Relaxed structures: NpRh2Ge2

Films of NpRh2Ge2 with (100) faces were cut to different thicknesses. Each has the bulk's composition, and bare surfaces. Indices refer to the conventional cell of the ordered crystal (I4/mmm). The in-plane lattice was held at the bulk's, and all atoms relaxed.

The (100) surface of NpRh2Ge2 (I4/mmm), 4.0 Å film, spin-polarized, relaxed in PBEsol:
10
Lattice="10.4261 0 0 0 4.0479 0 0 0 15.024" pbc="T T F"
Ge 3.212 2.024 5.906
Ge 7.214 2.024 5.906
Np 0 0 6.795
Rh 3.646 0 7.241
Rh 6.78 0 7.241
Rh 1.567 2.024 7.783
Rh 8.859 2.024 7.783
Np 5.213 2.024 8.228
Ge 2.001 0 9.118
Ge 8.425 0 9.118

The (100) surface of NpRh2Ge2 (I4/mmm), 4.0 Å film, spin-polarized, relaxed in r2SCAN:
10
Lattice="10.5867 0 0 0 4.1174 0 0 0 15.024" pbc="T T F"
Ge 3.255 2.059 5.942
Ge 7.332 2.059 5.942
Np 0 0 6.717
Rh 3.661 0 7.207
Rh 6.926 0 7.207
Rh 1.632 2.059 7.817
Rh 8.954 2.059 7.817
Np 5.293 2.059 8.307
Ge 2.038 0 9.082
Ge 8.549 0 9.082

The (100) surface of NpRh2Ge2 (I4/mmm), 6.1 Å film, spin-polarized, relaxed in PBEsol:
15
Lattice="10.4261 0 0 0 4.0479 0 0 0 17.0479" pbc="T T F"
Ge 1.299 2.024 6.386
Ge 9.127 2.024 6.386
Rh 2.558 0 6.601
Rh 7.868 0 6.601
Np 5.213 2.024 6.651
Np 0 0 8.524
Ge 3.943 0 8.524
Ge 6.483 0 8.524
Rh 2.582 2.024 8.524
Rh 7.844 2.024 8.524
Rh 2.558 0 10.447
Rh 7.868 0 10.447
Np 5.213 2.024 10.397
Ge 1.299 2.024 10.662
Ge 9.127 2.024 10.662
